Computed properties of CoNiCuGa (F-43m)

This crystal was derived from CoNiCuAl (F-43m; itself made from Co2NiAl by substitution) by replacing Al by Ga.

How was it computed?
The geometry is from PBEsol (Quantum ESPRESSO, 50 Ry cutoff) under symmetry constraints. Values from the machine-learned potential MACE-MPA-0 and RPBE (VASP) follow a separate relaxation.

Computing times, on virtual CPUs of a shared server
Method | k-points | One run
PBEsol (Quantum ESPRESSO) | 11×11×11 | 2.3 min on 6 CPUs
RPBE (VASP) | 11×11×11 | not given
MACE-MPA-0 | n/a | under 1 s on 1 CPU
One run is the wall time to compute the 4-atom cell from scratch, at fixed geometry with those k-points, plus any analysis of its bands, orbitals and charges, which differs between methods.

A machine-learned potential finds that this structure, once disturbed, distorts and gains at least 26 meV per atom. The density of states is a broadened average over interpolated bands, and can be 20% or more from the value at the Fermi level itself. The Fermi velocity is from interpolated bands, which at times puts it 10 to 20% too low. The spins were started parallel, and another order may lie lower.

Where are the atoms?
Cubic, F-43m (No. 216), with a = 5.649 Å
Ga 4a (0, 0, 0)
Co 4d (1/4, 1/4, 3/4)
Ni 4b (0, 0, 1/2)
Cu 4c (1/4, 1/4, 1/4)

What is known of its stability?
At 0 K, MACE-MPA-0 finds almost no stiffness against one strain.

What does the calculation predict?
Property | PBEsol | MACE-MPA-0 | RPBE
Formation energy (eV/atom) | −0.070 | −0.060 | −0.046
Spin moment per atom (μB) | 0.26 | n/a | 0.36
Volume per atom (Å³) | 11.26 | 11.78 | 12.29
Density of states at E_F (states/eV per atom) | 1.21 | n/a | 1.35
Mean Fermi velocity (10⁵ m/s) | 2.3 | n/a | 2.3

It has no band gap in PBEsol, and the states at the Fermi level are mainly Co d and Ni d.